Relaxed structures: Sn2Si4C3Ge3

Biaxial strain was applied to Sn2Si4C3Ge3 in the (010) plane. Positive strain is tensile. Indices refer to the conventional cell of the ordered crystal (Cm). The atoms and the rest of the lattice relaxed, so that the only stress is the imposed one.

Sn2Si4C3Ge3 (Cm), relaxed in r2SCAN (VASP):
{"group": "Cm", "cell": {"a": 19.101, "b": 3.569, "c": 6.021, "beta": 91.2}, "sites": [["C", "2a", 0.0444, 0.5, 0.4755], ["C", "2a", 0.2246, 0, 0.5058], ["C", "2a", 0.4406, 0, 0.0253], ["Ge", "2a", 0.1214, 0, 0.9807], ["Ge", "2a", 0.2818, 0.5, 0.0112], ["Ge", "2a", 0.3908, 0.5, 0.5144], ["Si", "2a", 0.23, 0, 0.821], ["Si", "2a", 0.2663, 0.5, 0.4084], ["Si", "2a", 0.4008, 0.5, 0.9226], ["Si", "2a", 0.4525, 0, 0.3457], ["Sn", "2a", 0.0382, 0.5, 0.8395], ["Sn", "2a", 0.1087, 0, 0.3998]]}

Sn2Si4C3Ge3 (Cm), relaxed in PBEsol (VASP):
{"group": "Cm", "cell": {"a": 19.056, "b": 3.553, "c": 6.009, "beta": 91.29}, "sites": [["C", "2a", 0.0442, 0.5, 0.4755], ["C", "2a", 0.2241, 0, 0.5035], ["C", "2a", 0.4406, 0, 0.0249], ["Ge", "2a", 0.1224, 0, 0.9812], ["Ge", "2a", 0.2822, 0.5, 0.0125], ["Ge", "2a", 0.3902, 0.5, 0.5156], ["Si", "2a", 0.2308, 0, 0.8187], ["Si", "2a", 0.2654, 0.5, 0.4091], ["Si", "2a", 0.4015, 0.5, 0.9241], ["Si", "2a", 0.4523, 0, 0.3451], ["Sn", "2a", 0.038, 0.5, 0.8389], ["Sn", "2a", 0.1084, 0, 0.4009]]}

Sn2Si4C3Ge3 (Cm), -2.4% biaxial strain in the (010) plane, relaxed in r2SCAN (VASP):
{"group": "Cm", "cell": {"a": 18.64, "b": 3.618, "c": 5.876, "beta": 91.2}, "sites": [["C", "2a", 0.0606, 0.5, 0.9761], ["C", "2a", 0.2749, 0.5, 0.4972], ["C", "2a", 0.455, 0, 0.5255], ["Ge", "2a", 0.1091, 0, 0.4858], ["Ge", "2a", 0.2189, 0, 0.9889], ["Ge", "2a", 0.3787, 0.5, 0.0201], ["Si", "2a", 0.0483, 0.5, 0.6539], ["Si", "2a", 0.0986, 0, 0.0767], ["Si", "2a", 0.2345, 0, 0.5909], ["Si", "2a", 0.2686, 0.5, 0.179], ["Sn", "2a", 0.3917, 0.5, 0.5981], ["Sn", "2a", 0.4611, 0, 0.1578]]}

Sn2Si4C3Ge3 (Cm), -2.4% biaxial strain in the (010) plane, relaxed in PBEsol (VASP):
{"group": "Cm", "cell": {"a": 18.598, "b": 3.608, "c": 5.865, "beta": 91.29}, "sites": [["C", "2a", 0.0447, 0.5, 0.4745], ["C", "2a", 0.2245, 0, 0.4996], ["C", "2a", 0.4394, 0, 0.0231], ["Ge", "2a", 0.1227, 0, 0.9807], ["Ge", "2a", 0.2817, 0.5, 0.0126], ["Ge", "2a", 0.3901, 0.5, 0.5152], ["Si", "2a", 0.2328, 0, 0.8178], ["Si", "2a", 0.2642, 0.5, 0.4104], ["Si", "2a", 0.4023, 0.5, 0.9251], ["Si", "2a", 0.4511, 0, 0.3455], ["Sn", "2a", 0.0388, 0.5, 0.842], ["Sn", "2a", 0.1077, 0, 0.4034]]}

Sn2Si4C3Ge3 (Cm), -1.2% biaxial strain in the (010) plane, relaxed in r2SCAN (VASP):
{"group": "Cm", "cell": {"a": 18.869, "b": 3.595, "c": 5.948, "beta": 91.2}, "sites": [["C", "2a", 0.0447, 0.5, 0.4751], ["C", "2a", 0.2248, 0, 0.5044], ["C", "2a", 0.4401, 0, 0.0246], ["Ge", "2a", 0.1213, 0, 0.9804], ["Ge", "2a", 0.2815, 0.5, 0.0112], ["Ge", "2a", 0.3908, 0.5, 0.5142], ["Si", "2a", 0.2307, 0, 0.821], ["Si", "2a", 0.2659, 0.5, 0.4087], ["Si", "2a", 0.4011, 0.5, 0.9228], ["Si", "2a", 0.4521, 0, 0.3458], ["Sn", "2a", 0.0386, 0.5, 0.8409], ["Sn", "2a", 0.1086, 0, 0.4008]]}

Sn2Si4C3Ge3 (Cm), -1.2% biaxial strain in the (010) plane, relaxed in PBEsol (VASP):
{"group": "Cm", "cell": {"a": 18.826, "b": 3.581, "c": 5.937, "beta": 91.29}, "sites": [["C", "2a", 0.0445, 0.5, 0.4751], ["C", "2a", 0.2242, 0, 0.5016], ["C", "2a", 0.4401, 0, 0.024], ["Ge", "2a", 0.1225, 0, 0.9811], ["Ge", "2a", 0.282, 0.5, 0.0126], ["Ge", "2a", 0.3901, 0.5, 0.5154], ["Si", "2a", 0.2318, 0, 0.8182], ["Si", "2a", 0.2648, 0.5, 0.4097], ["Si", "2a", 0.4019, 0.5, 0.9246], ["Si", "2a", 0.4517, 0, 0.3452], ["Sn", "2a", 0.0384, 0.5, 0.8405], ["Sn", "2a", 0.1081, 0, 0.4021]]}

Sn2Si4C3Ge3 (Cm), +1.2% biaxial strain in the (010) plane, relaxed in r2SCAN (VASP):
{"group": "Cm", "cell": {"a": 19.327, "b": 3.544, "c": 6.093, "beta": 91.2}, "sites": [["C", "2a", 0.044, 0.5, 0.4757], ["C", "2a", 0.2247, 0, 0.5075], ["C", "2a", 0.4409, 0, 0.0259], ["Ge", "2a", 0.1214, 0, 0.9807], ["Ge", "2a", 0.2819, 0.5, 0.0112], ["Ge", "2a", 0.3909, 0.5, 0.5146], ["Si", "2a", 0.2293, 0, 0.8213], ["Si", "2a", 0.2669, 0.5, 0.4082], ["Si", "2a", 0.4005, 0.5, 0.9225], ["Si", "2a", 0.453, 0, 0.3457], ["Sn", "2a", 0.0378, 0.5, 0.8379], ["Sn", "2a", 0.1088, 0, 0.3988]]}

Sn2Si4C3Ge3 (Cm), +1.2% biaxial strain in the (010) plane, relaxed in PBEsol (VASP):
{"group": "Cm", "cell": {"a": 19.284, "b": 3.518, "c": 6.081, "beta": 91.29}, "sites": [["C", "2a", 0.0439, 0.5, 0.4754], ["C", "2a", 0.2243, 0, 0.5053], ["C", "2a", 0.441, 0, 0.026], ["Ge", "2a", 0.1223, 0, 0.9809], ["Ge", "2a", 0.2823, 0.5, 0.0128], ["Ge", "2a", 0.3901, 0.5, 0.5168], ["Si", "2a", 0.23, 0, 0.8189], ["Si", "2a", 0.266, 0.5, 0.4087], ["Si", "2a", 0.401, 0.5, 0.9244], ["Si", "2a", 0.4531, 0, 0.3446], ["Sn", "2a", 0.0373, 0.5, 0.8366], ["Sn", "2a", 0.1088, 0, 0.3997]]}

Sn2Si4C3Ge3 (Cm), +2.4% biaxial strain in the (010) plane, relaxed in r2SCAN (VASP):
{"group": "Cm", "cell": {"a": 19.557, "b": 3.524, "c": 6.165, "beta": 91.2}, "sites": [["C", "2a", 0.0587, 0.5, 0.9736], ["C", "2a", 0.2753, 0.5, 0.491], ["C", "2a", 0.4564, 0, 0.5242], ["Ge", "2a", 0.1091, 0, 0.4853], ["Ge", "2a", 0.2179, 0, 0.9889], ["Ge", "2a", 0.3786, 0.5, 0.0195], ["Si", "2a", 0.0467, 0.5, 0.6543], ["Si", "2a", 0.0997, 0, 0.0774], ["Si", "2a", 0.2328, 0, 0.5918], ["Si", "2a", 0.2711, 0.5, 0.1786], ["Sn", "2a", 0.3913, 0.5, 0.6022], ["Sn", "2a", 0.4625, 0, 0.1633]]}

Sn2Si4C3Ge3 (Cm), +2.4% biaxial strain in the (010) plane, relaxed in PBEsol (VASP):
{"group": "Cm", "cell": {"a": 19.512, "b": 3.437, "c": 6.153, "beta": 91.29}, "sites": [["C", "2a", 0.0433, 0.5, 0.4731], ["C", "2a", 0.2249, 0, 0.5065], ["C", "2a", 0.4412, 0, 0.029], ["Ge", "2a", 0.1236, 0, 0.9799], ["Ge", "2a", 0.2825, 0.5, 0.0158], ["Ge", "2a", 0.3883, 0.5, 0.5226], ["Si", "2a", 0.2301, 0, 0.8171], ["Si", "2a", 0.2658, 0.5, 0.4085], ["Si", "2a", 0.4003, 0.5, 0.9279], ["Si", "2a", 0.455, 0, 0.3419], ["Sn", "2a", 0.0349, 0.5, 0.8299], ["Sn", "2a", 0.1101, 0, 0.3977]]}

Sn2Si4C3Ge3 (Cm), +2.4% biaxial strain in the (010) plane, other dimensions held, relaxed in r2SCAN (VASP):
{"group": "Cm", "cell": {"a": 19.557, "b": 3.57, "c": 6.165, "beta": 91.2}, "sites": [["C", "2a", 0.0438, 0.5, 0.4761], ["C", "2a", 0.2246, 0, 0.5091], ["C", "2a", 0.4413, 0, 0.0261], ["Ge", "2a", 0.1211, 0, 0.9805], ["Ge", "2a", 0.2819, 0.5, 0.0102], ["Ge", "2a", 0.3912, 0.5, 0.5136], ["Si", "2a", 0.229, 0, 0.8218], ["Si", "2a", 0.267, 0.5, 0.4084], ["Si", "2a", 0.4004, 0.5, 0.9224], ["Si", "2a", 0.4532, 0, 0.3456], ["Sn", "2a", 0.0379, 0.5, 0.8377], ["Sn", "2a", 0.1086, 0, 0.3985]]}

Sn2Si4C3Ge3 (Cm), +2.4% biaxial strain in the (010) plane, other dimensions held, relaxed in PBEsol (VASP):
{"group": "Cm", "cell": {"a": 19.512, "b": 3.553, "c": 6.153, "beta": 91.29}, "sites": [["C", "2a", 0.0587, 0.5, 0.974], ["C", "2a", 0.2757, 0.5, 0.4929], ["C", "2a", 0.4563, 0, 0.5243], ["Ge", "2a", 0.1094, 0, 0.4846], ["Ge", "2a", 0.2179, 0, 0.9883], ["Ge", "2a", 0.3782, 0.5, 0.0192], ["Si", "2a", 0.0465, 0.5, 0.6559], ["Si", "2a", 0.099, 0, 0.0757], ["Si", "2a", 0.2339, 0, 0.5909], ["Si", "2a", 0.2704, 0.5, 0.1803], ["Sn", "2a", 0.3914, 0.5, 0.6003], ["Sn", "2a", 0.4626, 0, 0.1636]]}
